Computed properties of CrBrI2 (Amm2)

CrBrI2 was derived from TiBrI2 (Ama2) by replacing Ti by Cr, then relaxing it anew from a structure of space group Amm2.

How was it computed?
We optimised the atoms and lattice with plane-wave r2SCAN+rVV10 in our DFT code, keeping the symmetry. We then ran the hybrid HSE06 (our DFT code) on the result. For comparison we relaxed it with rVV10 (our DFT code).

Computing times, on virtual CPUs of a shared AMD EPYC server
Method | k-points | One run
r2SCAN+rVV10 (our DFT code) | 4×4×4 | 82 s on 2 CPUs
r2SCAN+rVV10 (VASP) | 4×4×4 | not given
rVV10 (our DFT code) | 4×4×4 | 80 s on 1 CPU
r2SCAN (VASP) | 4×4×4 | not given
N12-SX (VASP) | 3×3×3 | not given
HSE06 (our DFT code) | 3×3×3 | 2 min on 2 CPUs
PBEsol+DMFT (w2dynamics) | 6×6×6 | not given
One run is the wall time to compute the 8-atom cell from scratch, at fixed geometry with those k-points, plus any analysis of its bands, orbitals and charges, which differs between methods. Semilocal runs correct the energies, forces and stresses of N12-SX (VASP) and HSE06 (our DFT code) for a coarse k-mesh, and a single run's time leaves them out. DMFT's k-points and times are for primitive cells, which can have fewer atoms, and one run covers its bands and all the iterations of its loop.

Spin-orbit coupling is left out of the properties listed below, though the crystal holds I. The formation energy's elemental references include the Br2 molecule and the I2 molecule. The HSE06 k-mesh is coarse, which can put its gap about 0.05 eV off. Bulk CrBrI2 (Amm2) was computed with parallel spins. At its relaxed geometry under rVV10, the lower of two antiparallel starts ends about 55 meV per magnetic atom lower, so the moment, gap and stability given are not the ground state's.

What does the calculation predict?
Property | r2SCAN+rVV10 | HSE06 | rVV10
Band gap (eV) | 1.04 | 1.61 | 0.78
Formation energy (eV/atom) | −1.025 | n/a | −0.840
Spin moment per atom (μB) | 0.75 | 0.75 | 0.75
Volume per atom (Å³) | 33.39 | n/a | 33.13

In r2SCAN+rVV10 the valence edge is mainly I p; the conduction edge is mainly Cr d and I p. Dynamical mean-field theory (PBEsol+DMFT in w2dynamics; U = 5.7 eV and J = 0.7 eV on Cr d; a static U of 3 eV on Br p and 3 eV on I p) describes the paramagnet at 600 K. Such results depend on U and J, and a gap is typically 0.6 eV off. The paramagnet is an insulator, whose states are 36% Cr d just below the gap and 50% just above. It has a gap of about 1.2 eV and unscreened d moments of up to 3.3 μB.

What is known of its stability?
At 0 K, rVV10 finds almost no stiffness against one strain. In r2SCAN+rVV10 another structure, of space group Cmcm, lies 4 meV/atom lower.

Where are the atoms?
data_CrBrI2
_symmetry_space_group_name_H-M 'Amm2'
_symmetry_Int_Tables_number 38
_cell_length_a 6.483
_cell_length_b 11.867
_cell_length_c 6.945
_cell_angle_alpha 90
_cell_angle_beta 90
_cell_angle_gamma 90
loop_
_atom_site_label
_atom_site_fract_x
_atom_site_fract_y
_atom_site_fract_z
Cr1 0.2557 0 0.0043
Br1 0.5 0.1447 0.1422
I1 0 0 0.3172
I2 0.5 0 0.6843
I3 0 0.3421 0.3534